TiHf2ZrSi4 (Pmmm)

TiHf2ZrSi4 was derived from TiHf2TaSi4 (Pmm2; itself made from TiSi by substitution) by replacing Ta by Zr.

VASP relaxed the cell in PBEsol, with PBE PAW potentials (Si, Ti_sv, Zr_sv, Hf_pv), a 450 eV cutoff, Gaussian smearing of 0.1 eV. A copy was also relaxed with the machine-learned potential PET-OMat-S.

Computing times, on virtual CPUs of a shared server
Method | k-points | One run
PBEsol (VASP) | 10×5×8 | 3.9 min on 1 CPU
PET-OMat-S | n/a | under 1 s on 1 CPU
One run is the wall time to compute the 8-atom cell from scratch, at fixed geometry with those k-points, plus any analysis of its bands, orbitals and charges, which differs between methods.

A machine-learned potential finds that this structure, once disturbed, distorts and gains at least 124 meV per atom. The density of states is a broadened average over interpolated bands, and can be 20% or more from the value at the Fermi level itself.

{"space_group": "Pmmm (No. 47)", "abc_angstrom": [3.805, 4.506, 7.666], "angles": [90, 90, 90], "sites": [["Si", "2q", 0, 0, 0.2515], ["Si", "2t", 0.5, 0.5, 0.2564], ["Ti", "1g", 0, 0.5, 0.5], ["Hf", "1b", 0.5, 0, 0], ["Hf", "1e", 0, 0.5, 0], ["Zr", "1d", 0.5, 0, 0.5]]}

Property | PBEsol | PET-OMat-S
Formation energy (eV/atom) | −0.562 | −0.478
Volume per atom (Å³) | 16.43 | 17.22
Density of states at E_F (states/eV per atom) | 0.48 | n/a

It has no band gap in PBEsol.

At 0 K, PET-OMat-S finds it unstable against strain.